Relaxed structures: Pd2Se3

In Pd2Se3, every Pd atom was replaced by Ni, Cu or Pt. Each began in the structure of Pd2Se3, and the atoms and the lattice relaxed within its symmetry.

Pd2Se3 (Cmcm), relaxed in r2SCAN+rVV10 (VASP):
{"group": "Cmcm", "cell": {"a": 6.102, "b": 12.767, "c": 5.861}, "sites": [["Pd", "8d", 0.25, 0.25, 0], ["Se", "4c", 0, 0.1435, 0.75], ["Se", "8g", 0.1948, 0.4011, 0.75]]}

Pd2Se3 (Cmcm), relaxed in rev-vdW-DF2 (VASP):
{"group": "Cmcm", "cell": {"a": 6.128, "b": 12.625, "c": 5.871}, "sites": [["Pd", "8d", 0.25, 0.25, 0], ["Se", "4c", 0, 0.1414, 0.75], ["Se", "8g", 0.197, 0.404, 0.75]]}

Ni2Se3 (Cmcm), relaxed in rev-vdW-DF2 (VASP):
{"group": "Cmcm", "cell": {"a": 5.943, "b": 12.714, "c": 5.348}, "sites": [["Ni", "8d", 0.25, 0.25, 0], ["Se", "4c", 0, 0.1497, 0.75], ["Se", "8g", 0.2052, 0.3967, 0.75]]}

Cu2Se3 (Cmcm), relaxed in rev-vdW-DF2 (VASP):
{"group": "Cmcm", "cell": {"a": 6.309, "b": 12.663, "c": 5.326}, "sites": [["Cu", "8d", 0.25, 0.25, 0], ["Se", "4c", 0, 0.1464, 0.75], ["Se", "8g", 0.1878, 0.414, 0.75]]}

Pt2Se3 (Cmcm), relaxed in rev-vdW-DF2 (VASP):
{"group": "Cmcm", "cell": {"a": 5.624, "b": 12.927, "c": 6.444}, "sites": [["Pt", "8d", 0.25, 0.25, 0], ["Se", "4c", 0, 0.1448, 0.25], ["Se", "8g", 0.2386, 0.3946, 0.25]]}

Ni2Se3 (Cmcm), held on the lattice of Pd2Se3, relaxed in r2SCAN+rVV10 (VASP):
{"group": "Cmcm", "cell": {"a": 6.107, "b": 12.759, "c": 5.858}, "sites": [["Ni", "8d", 0.25, 0.25, 0], ["Se", "4c", 0, 0.1557, 0.75], ["Se", "8g", 0.2015, 0.388, 0.75]]}

Ni2Se3 (Cmcm), held on the lattice of Pd2Se3, relaxed in rev-vdW-DF2 (VASP):
{"group": "Cmcm", "cell": {"a": 6.143, "b": 12.608, "c": 5.864}, "sites": [["Ni", "8d", 0.25, 0.25, 0], ["Se", "4c", 0, 0.1542, 0.75], ["Se", "8g", 0.2037, 0.3911, 0.75]]}
